Computed properties of Ni2STe (P-6m2)

This crystal was modelled from Fe2STe (P-6m2; itself made from FeS by substitution) by replacing Fe by Ni.

Method
Structure relaxed by PBE in the program VASP. Relaxed separately: the machine-learned potential SevenNet-l3i5.

Computing times, on virtual CPUs of a shared server
Method | k-points | One run
PBE (VASP) | 11×11×7 | 35 s on 1 CPU
SevenNet-l3i5 | n/a | under 1 s on 1 CPU
One run is the wall time to compute the 4-atom cell from scratch, at fixed geometry with those k-points, plus any analysis of its bands, orbitals and charges, which differs between methods.

A machine-learned potential finds that this structure, once disturbed, distorts and gains at least 98 meV per atom. The density of states is a broadened average over interpolated bands, and can be 20% or more from the value at the Fermi level itself. The properties listed below are for a state with no moment on Ni. The formation energy's elemental references include the S8 molecule. The Fermi velocity is from interpolated bands, which at times puts it 10 to 20% too low.

Structure
The crystal is hexagonal (P-6m2). Its primitive cell in extended XYZ format, in Å:
4
Lattice="3.7597 0 0 -1.8798 3.256 0 0 0 5.2633" pbc="T T T"
S 1.88 1.085 2.632
Ni 0 0 1.401
Ni 0 0 3.863
Te 0 2.171 0

Properties
Property | Method and value
Formation energy (eV/atom) | PBE gives −0.153, SevenNet-l3i5 gives −0.161
Volume per atom (Å³) | PBE gives 16.11, SevenNet-l3i5 gives 16.04
Density of states at E_F (states/eV per atom) | PBE gives 0.63
Mean Fermi velocity (10⁵ m/s) | PBE gives 3.8

It has no band gap in PBE, and the states at the Fermi level are mainly Ni d.

Stability
At 0 K, SevenNet-l3i5 finds it unstable, with imaginary vibration at the zone centre (down to 67i cm⁻¹).